Relaxed structures: Ag2Te2Se

In Ag2Te2Se, one Ag atom in 12 (next to 3 Ag and 5 Te) was replaced by Mn, In or Pb. All runs used one cell of 30 atoms, in which the atoms and the lattice relaxed.

Ag2Te2Se (P-1), relaxed in PBEsol:
{"group": "P-1", "cell": {"a": 4.308, "b": 7.665, "c": 7.67, "alpha": 82.22, "beta": 77.56, "gamma": 83.66}, "sites": [["Ag", "2i", 0.0431, 0.1717, 0.0575], ["Ag", "2i", 0.4281, 0.1248, 0.3417], ["Se", "2i", 0.4893, 0.6343, 0.117], ["Te", "2i", 0.0658, 0.8702, 0.3032], ["Te", "2i", 0.2251, 0.6018, 0.6699]]}

Mn substituting for Ag (next to 3 Ag and 5 Te) in Ag2Te2Se (P-1), 1 in 12, spin-polarized, relaxed in PBEsol:
30
Lattice="-5.4336 -7.3142 -0.1583 6.6271 0.7719 7.332 -7.3901 1.3018 7.2154" pbc="T T T"
Ag -0.529 -1.357 1.129
Ag -7.41 -6.376 2.18
Mn -3.486 -5.083 2.609
Te -6.009 -4.035 2.587
Te -4.145 -0.48 3.482
Ag -0.044 -0.761 3.919
Te -2.224 -2.002 4.906
Te -4.499 -5.633 5.019
Te -9.298 -5.038 5.239
Ag -5.975 0.706 5.895
Se -5.99 -3.285 5.976
Se -0.513 -4.451 6.087
Ag 1.663 -0.713 6.469
Ag -3.297 -0.148 6.777
Ag -2.647 -5.552 7.133
Ag -7.464 -5.017 7.415
Ag 1.404 -5.103 7.738
Se -4.958 -2.029 7.789
Se -0.296 -1.933 7.766
Se 3.469 -0.561 8.444
Ag -5.128 -5.633 8.958
Te -3.358 -3.677 9.032
Te -1.655 -0.095 9.093
Te -8.395 -3.024 9.198
Te -5.455 0.956 9.213
Te -7.051 -4.513 11.245
Ag -3.403 0.813 11.599
Te -5.094 -1.251 11.761
Te -1.209 -0.4 13.136
Se -3.97 -2.4 13.926

Pb substituting for Ag (next to 3 Ag and 5 Te) in Ag2Te2Se (P-1), 1 in 12, relaxed in PBEsol:
30
Lattice="-5.8475 -7.6111 -0.3179 6.8742 1.1093 7.3676 -7.3286 1.1096 7.0432" pbc="T T T"
Se -2.701 -2.519 0.581
Ag -7.816 -6.429 2.25
Te -6.039 -4.404 2.325
Pb -3.112 -6.429 2.628
Te -9.667 -6.002 4.6
Te -2.06 -2.063 4.596
Te 2.203 -2.232 4.692
Ag -0.248 -0.037 4.672
Te -4.667 -5.449 5.187
Se -0.942 -3.906 6.24
Se -6.532 -3.917 6.554
Ag -2.428 -0.173 6.617
Ag 1.754 -0.267 6.754
Ag -8.676 -5.194 7.272
Ag -2.975 -5.14 7.448
Ag 1.236 -5.17 7.627
Se -4.596 -1.364 7.567
Se -0.214 -1.557 7.966
Te -6.524 0.036 8.89
Te -8.474 -2.952 9.083
Ag -5.42 -5.052 9.229
Te -3.616 -3.049 9.258
Te -1.396 0.584 9.299
Te 2.993 0.393 9.604
Te -7.366 -4.714 11.583
Ag -3.144 0.676 11.972
Ag 1.185 0.814 11.974
Te -0.602 -1.198 12.1
Se -4.097 -2.951 13.367
Ag -1.04 1.002 13.872
